Relaxed structures: Nb3Ge

In Nb3Ge, one Nb atom in 24 was replaced by Na, Sn or Sb. All runs used one cell of 32 atoms, in which the atoms and the lattice relaxed.

Nb3Ge (Pm-3n), relaxed in r2SCAN+SOC:
{"group": "Pm-3n", "cell": {"a": 5.147}, "sites": [["Ge", "2a", 0, 0, 0], ["Nb", "6d", 0, 0.25, 0.5]]}

Na substituting for Nb in Nb3Ge (Pm-3n), 1 in 24, relaxed in r2SCAN:
{"group": "I-4m2", "cell": {"a": 10.301, "c": 10.336}, "sites": [["Ge", "8i", 0, 0.2459, 0.8798], ["Ge", "8i", 0, 0.2473, 0.3741], ["Na", "2d", 0, 0.5, 0.75], ["Nb", "2a", 0, 0, 0], ["Nb", "2b", 0, 0, 0.5], ["Nb", "2c", 0, 0.5, 0.25], ["Nb", "4e", 0, 0, 0.2482], ["Nb", "4f", 0, 0.5, 0.0105], ["Nb", "16j", 0.1251, 0.2465, 0.6198], ["Nb", "16j", 0.127, 0.2491, 0.1276]]}

Na substituting for Nb in Nb3Ge (Pm-3n), 1 in 24, relaxed in PBEsol:
{"group": "I-4m2", "cell": {"a": 10.219, "c": 10.257}, "sites": [["Ge", "8i", 0, 0.246, 0.8798], ["Ge", "8i", 0, 0.2476, 0.374], ["Na", "2d", 0, 0.5, 0.75], ["Nb", "2a", 0, 0, 0], ["Nb", "2b", 0, 0, 0.5], ["Nb", "2c", 0, 0.5, 0.25], ["Nb", "4e", 0, 0, 0.2479], ["Nb", "4f", 0, 0.5, 0.0102], ["Nb", "16j", 0.1246, 0.2468, 0.6203], ["Nb", "16j", 0.1268, 0.249, 0.1274]]}

Na substituting for Nb in Nb3Ge (Pm-3n), 1 in 24, relaxed in r2SCAN+SOC:
{"group": "I-4m2", "cell": {"a": 10.301, "c": 10.339}, "sites": [["Ge", "8i", 0, 0.2459, 0.8799], ["Ge", "8i", 0, 0.2474, 0.3741], ["Na", "2d", 0, 0.5, 0.75], ["Nb", "2a", 0, 0, 0], ["Nb", "2b", 0, 0, 0.5], ["Nb", "2c", 0, 0.5, 0.25], ["Nb", "4e", 0, 0, 0.2482], ["Nb", "4f", 0, 0.5, 0.0105], ["Nb", "16j", 0.1251, 0.2464, 0.6194], ["Nb", "16j", 0.1271, 0.249, 0.1279]]}

Sn substituting for Nb in Nb3Ge (Pm-3n), 1 in 24, relaxed in r2SCAN:
{"group": "I-4m2", "cell": {"a": 10.318, "c": 10.347}, "sites": [["Ge", "8i", 0, 0.2362, 0.8829], ["Ge", "8i", 0, 0.2473, 0.3749], ["Nb", "2a", 0, 0, 0], ["Nb", "2b", 0, 0, 0.5], ["Nb", "2c", 0, 0.5, 0.25], ["Nb", "4e", 0, 0, 0.2516], ["Nb", "4f", 0, 0.5, 0.01], ["Nb", "16j", 0.1251, 0.2493, 0.6239], ["Nb", "16j", 0.1262, 0.2503, 0.1252], ["Sn", "2d", 0, 0.5, 0.75]]}

Sn substituting for Nb in Nb3Ge (Pm-3n), 1 in 24, relaxed in PBEsol:
{"group": "I-4m2", "cell": {"a": 10.232, "c": 10.273}, "sites": [["Ge", "8i", 0, 0.237, 0.8829], ["Ge", "8i", 0, 0.2475, 0.3748], ["Nb", "2a", 0, 0, 0], ["Nb", "2b", 0, 0, 0.5], ["Nb", "2c", 0, 0.5, 0.25], ["Nb", "4e", 0, 0, 0.2512], ["Nb", "4f", 0, 0.5, 0.01], ["Nb", "16j", 0.1248, 0.2495, 0.6241], ["Nb", "16j", 0.1259, 0.2502, 0.1252], ["Sn", "2d", 0, 0.5, 0.75]]}

Sn substituting for Nb in Nb3Ge (Pm-3n), 1 in 24, relaxed in r2SCAN+SOC:
{"group": "I-4m2", "cell": {"a": 10.318, "c": 10.348}, "sites": [["Ge", "8i", 0, 0.2362, 0.8832], ["Ge", "8i", 0, 0.2473, 0.3748], ["Nb", "2a", 0, 0, 0], ["Nb", "2b", 0, 0, 0.5], ["Nb", "2c", 0, 0.5, 0.25], ["Nb", "4e", 0, 0, 0.2516], ["Nb", "4f", 0, 0.5, 0.0099], ["Nb", "16j", 0.1251, 0.2493, 0.6237], ["Nb", "16j", 0.1264, 0.2503, 0.1253], ["Sn", "2d", 0, 0.5, 0.75]]}

Sb substituting for Nb in Nb3Ge (Pm-3n), 1 in 24, relaxed in r2SCAN:
{"group": "I-4m2", "cell": {"a": 10.332, "c": 10.332}, "sites": [["Ge", "8i", 0, 0.2338, 0.8829], ["Ge", "8i", 0, 0.2472, 0.3748], ["Nb", "2a", 0, 0, 0], ["Nb", "2b", 0, 0, 0.5], ["Nb", "2c", 0, 0.5, 0.25], ["Nb", "4e", 0, 0, 0.2523], ["Nb", "4f", 0, 0.5, 0.0098], ["Nb", "16j", 0.1253, 0.2493, 0.6249], ["Nb", "16j", 0.1258, 0.2506, 0.1246], ["Sb", "2d", 0, 0.5, 0.75]]}

Sb substituting for Nb in Nb3Ge (Pm-3n), 1 in 24, relaxed in PBEsol:
{"group": "I-4m2", "cell": {"a": 10.244, "c": 10.259}, "sites": [["Ge", "8i", 0, 0.2349, 0.8827], ["Ge", "8i", 0, 0.2477, 0.3748], ["Nb", "2a", 0, 0, 0], ["Nb", "2b", 0, 0, 0.5], ["Nb", "2c", 0, 0.5, 0.25], ["Nb", "4e", 0, 0, 0.252], ["Nb", "4f", 0, 0.5, 0.0095], ["Nb", "16j", 0.1252, 0.2496, 0.6247], ["Nb", "16j", 0.1256, 0.2504, 0.1248], ["Sb", "2d", 0, 0.5, 0.75]]}

Sb substituting for Nb in Nb3Ge (Pm-3n), 1 in 24, relaxed in r2SCAN+SOC:
{"group": "I-4m2", "cell": {"a": 10.333, "c": 10.329}, "sites": [["Ge", "8i", 0, 0.2337, 0.8831], ["Ge", "8i", 0, 0.2473, 0.3749], ["Nb", "2a", 0, 0, 0], ["Nb", "2b", 0, 0, 0.5], ["Nb", "2c", 0, 0.5, 0.25], ["Nb", "4e", 0, 0, 0.2525], ["Nb", "4f", 0, 0.5, 0.0097], ["Nb", "16j", 0.1254, 0.2492, 0.6245], ["Nb", "16j", 0.1261, 0.2505, 0.1249], ["Sb", "2d", 0, 0.5, 0.75]]}
